Orthorhombic Lu2CoC4 from first principles

The starting structure is that of Lu2FeC4 (Ibam), with Fe replaced by Co.

Method
VASP relaxed the atoms and the lattice in PBE, with PBE PAW potentials (C, Co, Lu_3), a 520 eV cutoff, Gaussian smearing of 0.1 eV and 6×6×6 k-points along the computed cell's own vectors. The spins are collinear and spin–orbit coupling is left out, so no moment has an orbital part. An atom's moment is the part within a sphere round it, so the atoms' moments needn't add up to the cell's. In a test, a search of spin orders like the one below ended with antiparallel spins for three in four known antiferromagnets, and with parallel ones for seven in eight ferromagnets.

Computing times, on virtual CPUs of a shared server
Method | k-points | Work | Runs | Total CPU time
PBE (VASP) | 6×6×6 | 1 cell of 14 atoms, relaxed | 5 | 3.5 h
A total includes any relaxation, mostly from another method's geometry, and further runs for band edges, spin states, other properties or references, whose cells and meshes can differ.

The PBE formation energy is against the pure elements, each relaxed by the same method, and has no fitted corrections. In a test on known compounds, such values lay typically 0.05 eV per atom from measured enthalpies, and over 0.18 in one case of ten. It doesn't show whether the crystal is stable against other compounds.

Structure
The crystal is orthorhombic (Ibam). Its 14-atom cell in fractional coordinates:
a, b, c = 6.435, 6.435, 6.435 Å; α, β, γ = 109.77°, 87.53°, 134.81°
C 0.6289 0.1556 0.7845
C 0.3711 0.8444 0.2155
C 0.1289 0.3444 0.4734
C 0.8711 0.6556 0.5266
C 0.5798 0.3286 0.9084
C 0.4202 0.6714 0.0916
C 0.0798 0.1714 0.2511
C 0.9202 0.8286 0.7489
Co 0.75 0.75 0
Co 0.25 0.25 0
Lu 0.8548 0.3432 0.198
Lu 0.1452 0.6568 0.802
Lu 0.3548 0.1568 0.5116
Lu 0.6452 0.8432 0.4884

Spin moments in μB, in the same order of atoms:
PBE: 0.00 0.00 0.00 0.00 0.01 0.01 0.01 0.01 0.38 0.38 0.02 0.02 0.02 0.02

Results
Property | Method and value
Net spin moment of the 14-atom cell | PBE gives 0.94 μB
Formation energy | PBE gives −0.303 eV/atom
Volume | PBE gives 12.15 Å³ per atom

In PBE the state given has parallel spins, and no gap or one of under 0.1 eV. Its spins started with sizes of 2.5 μB on Co. The crystal was first relaxed from a start with parallel spins, and two other patterns of signs were then tried at that geometry. The first state is the one given. The nearest other had antiparallel spins that cancel, and lay 6 meV per atom of Co above it. So small a difference leaves the true order open. The relaxation kept the symmetry of the atoms and their starting spins. Any distortions of under 0.02 Å were then averaged out.